Relaxed structures: WRh3

In WRh3, one W atom in 6 was replaced by Ti, V or Cr. All runs used one cell of 24 atoms, in which the atoms and the lattice relaxed.

Ti substituting for W in WRh3 (P63/mmc), 1 in 6, relaxed in r2SCAN:
{"group": "R32", "cell": {"a": 9.456, "c": 13.033}, "sites": [["Rh", "9d", 0, 0.5003, 0], ["Rh", "9e", 0, 0.8335, 0.5], ["Rh", "18f", 0.0002, 0.8325, 0.1671], ["Rh", "18f", 0.0014, 0.5005, 0.3332], ["Ti", "3a", 0, 0, 0], ["W", "6c", 0, 0, 0.3318], ["W", "9e", 0, 0.3342, 0.5]]}

Ti substituting for W in WRh3 (P63/mmc), 1 in 6, relaxed in PBEsol:
{"group": "R32", "cell": {"a": 9.409, "c": 12.988}, "sites": [["Rh", "9d", 0, 0.8333, 0], ["Rh", "9e", 0, 0.5005, 0.5], ["Rh", "18f", 0.0002, 0.8323, 0.6671], ["Rh", "18f", 0.0012, 0.5007, 0.8332], ["Ti", "3b", 0, 0, 0.5], ["W", "6c", 0, 0, 0.1681], ["W", "9d", 0, 0.3342, 0]]}

Ti substituting for W in WRh3 (P63/mmc), 1 in 6, relaxed in r2SCAN+rVV10:
{"group": "R32", "cell": {"a": 9.426, "c": 13.002}, "sites": [["Rh", "9d", 0, 0.8334, 0], ["Rh", "9e", 0, 0.5004, 0.5], ["Rh", "18f", 0.0002, 0.8324, 0.6671], ["Rh", "18f", 0.0013, 0.5006, 0.8332], ["Ti", "3b", 0, 0, 0.5], ["W", "6c", 0, 0, 0.1682], ["W", "9d", 0, 0.3342, 0]]}

Ti substituting for W in WRh3 (P63/mmc), 1 in 6, relaxed in HSE06:
{"group": "R32", "cell": {"a": 9.409, "c": 12.958}, "sites": [["Rh", "9d", 0, 0.8333, 0], ["Rh", "9e", 0, 0.5004, 0.5], ["Rh", "18f", 0.0003, 0.8323, 0.6672], ["Rh", "18f", 0.0015, 0.5007, 0.8333], ["Ti", "3b", 0, 0, 0.5], ["W", "6c", 0, 0, 0.1683], ["W", "9d", 0, 0.3342, 0]]}

V substituting for W in WRh3 (P63/mmc), 1 in 6, relaxed in r2SCAN:
{"group": "R32", "cell": {"a": 9.446, "c": 12.993}, "sites": [["Rh", "9d", 0, 0.5002, 0], ["Rh", "9e", 0, 0.8333, 0.5], ["Rh", "18f", 0.0001, 0.834, 0.1659], ["Rh", "18f", 0.0002, 0.5001, 0.6665], ["V", "3a", 0, 0, 0], ["W", "6c", 0, 0, 0.3325], ["W", "9e", 0, 0.3338, 0.5]]}

V substituting for W in WRh3 (P63/mmc), 1 in 6, relaxed in PBEsol:
{"group": "R32", "cell": {"a": 9.398, "c": 12.951}, "sites": [["Rh", "9d", 0, 0.5004, 0], ["Rh", "9e", 0, 0.833, 0.5], ["Rh", "18f", 0, 0.8338, 0.8341], ["Rh", "18f", 0.0005, 0.5004, 0.6665], ["V", "3a", 0, 0, 0], ["W", "6c", 0, 0, 0.3326], ["W", "9e", 0, 0.3337, 0.5]]}

V substituting for W in WRh3 (P63/mmc), 1 in 6, relaxed in r2SCAN+rVV10:
{"group": "R32", "cell": {"a": 9.416, "c": 12.963}, "sites": [["Rh", "9d", 0, 0.8332, 0], ["Rh", "9e", 0, 0.5002, 0.5], ["Rh", "18f", 0, 0.834, 0.6659], ["Rh", "18f", 0.0003, 0.5002, 0.1665], ["V", "3b", 0, 0, 0.5], ["W", "6c", 0, 0, 0.1675], ["W", "9d", 0, 0.3337, 0]]}

V substituting for W in WRh3 (P63/mmc), 1 in 6, relaxed in HSE06:
{"group": "R32", "cell": {"a": 9.403, "c": 12.899}, "sites": [["Rh", "9d", 0, 0.5003, 0], ["Rh", "9e", 0, 0.8331, 0.5], ["Rh", "18f", 0, 0.834, 0.1658], ["Rh", "18f", 0.0001, 0.5002, 0.6665], ["V", "3a", 0, 0, 0], ["W", "6c", 0, 0, 0.3325], ["W", "9e", 0, 0.3337, 0.5]]}

Cr substituting for W in WRh3 (P63/mmc), 1 in 6, spin-polarized, relaxed in r2SCAN:
{"group": "R32", "cell": {"a": 9.449, "c": 13.016}, "sites": [["Cr", "3b", 0, 0, 0.5], ["Rh", "9d", 0, 0.8334, 0], ["Rh", "9e", 0, 0.5006, 0.5], ["Rh", "18f", 0.0008, 0.834, 0.6667], ["Rh", "18f", 0.0021, 0.501, 0.8337], ["W", "6c", 0, 0, 0.1679], ["W", "9d", 0, 0.3336, 0]]}

Cr substituting for W in WRh3 (P63/mmc), 1 in 6, spin-polarized, relaxed in PBEsol:
{"group": "R32", "cell": {"a": 9.394, "c": 12.944}, "sites": [["Cr", "3b", 0, 0, 0.5], ["Rh", "9d", 0, 0.8329, 0], ["Rh", "9e", 0, 0.5005, 0.5], ["Rh", "18f", 0.0002, 0.5004, 0.1663], ["Rh", "18f", 0.0003, 0.8348, 0.6659], ["W", "6c", 0, 0, 0.1672], ["W", "9d", 0, 0.3335, 0]]}

Cr substituting for W in WRh3 (P63/mmc), 1 in 6, spin-polarized, relaxed in r2SCAN+rVV10:
{"group": "R32", "cell": {"a": 9.419, "c": 12.983}, "sites": [["Cr", "3b", 0, 0, 0.5], ["Rh", "9d", 0, 0.8333, 0], ["Rh", "9e", 0, 0.5006, 0.5], ["Rh", "18f", 0.0008, 0.834, 0.6666], ["Rh", "18f", 0.0019, 0.5009, 0.8337], ["W", "6c", 0, 0, 0.1678], ["W", "9d", 0, 0.3336, 0]]}

Cr substituting for W in WRh3 (P63/mmc), 1 in 6, spin-polarized, relaxed in HSE06:
{"group": "R32", "cell": {"a": 9.412, "c": 12.951}, "sites": [["Cr", "3a", 0, 0, 0], ["Rh", "9d", 0, 0.5008, 0], ["Rh", "9e", 0, 0.8335, 0.5], ["Rh", "18f", 0.0013, 0.8338, 0.1672], ["Rh", "18f", 0.0038, 0.5017, 0.3339], ["W", "6c", 0, 0, 0.3315], ["W", "9e", 0, 0.3335, 0.5]]}
